Relaxed structures: ZrCl3

A uniaxial stress strained ZrCl3 along [1-100]. Positive strain is tensile. The atoms and the rest of the lattice relaxed, so that the only stress is the imposed one.

ZrCl3 (P63/mcm), -0.75% uniaxial strain along [1-100], relaxed in PBE+D3(BJ) (VASP):
{"group": "Cmcm", "cell": {"a": 10.881, "b": 6.345, "c": 6.008}, "sites": [["Cl", "4c", 0, 0.3237, 0.75], ["Cl", "8g", 0.1631, 0.1623, 0.25], ["Zr", "4a", 0, 0, 0]]}

ZrCl3 (P63/mcm), +0.75% uniaxial strain along [1-100], relaxed in PBE+D3(BJ) (VASP):
{"group": "Cmcm", "cell": {"a": 11.046, "b": 6.32, "c": 6.006}, "sites": [["Cl", "4c", 0, 0.3249, 0.25], ["Cl", "8g", 0.1613, 0.162, 0.75], ["Zr", "4a", 0, 0, 0]]}

ZrCl3 (P63/mcm), +1.5% uniaxial strain along [1-100], relaxed in PBE+D3(BJ) (VASP):
{"group": "Cmcm", "cell": {"a": 11.128, "b": 6.31, "c": 6.005}, "sites": [["Cl", "4c", 0, 0.3254, 0.25], ["Cl", "8g", 0.1603, 0.1619, 0.75], ["Zr", "4a", 0, 0, 0]]}

ZrCl3 (P63/mcm), +1.5% uniaxial strain along [1-100], other dimensions held, relaxed in PBE+D3(BJ) (VASP):
{"group": "Cmcm", "cell": {"a": 11.128, "b": 6.33, "c": 6.009}, "sites": [["Cl", "4c", 0, 0.3244, 0.25], ["Cl", "8g", 0.1602, 0.1616, 0.75], ["Zr", "4a", 0, 0, 0]]}
